Relaxed structures: PbSi4C5

In PbSi4C5, one C atom in 15 (site 3 of 5) was replaced by B, N or P. All runs used one cell of 30 atoms, in which the atoms and the lattice relaxed.

B substituting for C (site 3 of 5) in PbSi4C5 (R3m), 1 in 15, spin-polarized, relaxed in PBE (VASP):
30
Lattice="0 -4.8162 2.7806 0 4.8162 2.7806 -13.4762 0 -1.8537" pbc="T T T"
Si -10.193 0.006 -0.003
C -8.297 0.011 -0.006
Si -1.747 -0.001 0
C -13.324 -1.605 0.923
Si -7.718 -1.605 0.927
B -5.779 -1.605 0.927
C -13.321 1.609 0.929
Si -7.655 1.605 0.927
C -5.791 1.606 0.927
Pb -4.64 -3.203 1.849
Pb -4.64 -0.008 1.849
C -2.312 3.211 1.841
Si -12.707 -3.21 1.853
C -10.811 -3.208 1.852
C -2.312 -3.222 1.86
Si -12.707 -0.001 1.853
C -10.811 -0.003 1.852
C -2.312 0.011 1.86
Si -12.702 3.211 1.855
C -10.808 3.211 1.857
Pb -4.64 3.211 1.863
Si -10.193 -1.605 2.787
C -8.297 -1.605 2.793
Si -1.748 -1.605 2.78
Si -10.193 1.6 2.777
C -8.297 1.594 2.775
Si -1.747 1.606 2.781
C -13.321 -0.003 3.71
Si -7.655 0 3.708
C -5.791 0 3.708

N substituting for C (site 3 of 5) in PbSi4C5 (R3m), 1 in 15, spin-polarized, relaxed in PBE (VASP):
30
Lattice="0.0001 -4.7919 2.7666 0.0001 4.7919 2.7666 -13.4896 0 -1.845" pbc="T T T"
Si -10.191 0.005 -0.003
C -8.291 0.006 -0.004
Si -1.735 -0.001 0
C -13.321 -1.597 0.922
Si -7.732 -1.597 0.922
N -6.014 -1.597 0.922
C -13.319 1.598 0.922
Si -7.658 1.597 0.922
C -5.79 1.597 0.922
Si -12.705 -3.194 1.844
C -10.807 -3.193 1.843
C -2.284 -3.197 1.845
Pb -4.687 -3.15 1.819
Si -12.705 -0.001 1.844
C -10.807 -0.002 1.843
Pb -4.687 -0.045 1.819
C -2.284 0.003 1.845
Si -12.702 3.195 1.845
C -10.805 3.195 1.846
C -2.285 3.195 1.842
Pb -4.686 3.195 1.895
Si -10.19 -1.597 2.771
C -8.29 -1.597 2.773
Si -1.736 -1.597 2.765
Si -10.191 1.593 2.764
C -8.291 1.591 2.763
Si -1.735 1.598 2.767
C -13.319 0 3.688
Si -7.658 0 3.689
C -5.79 0 3.689
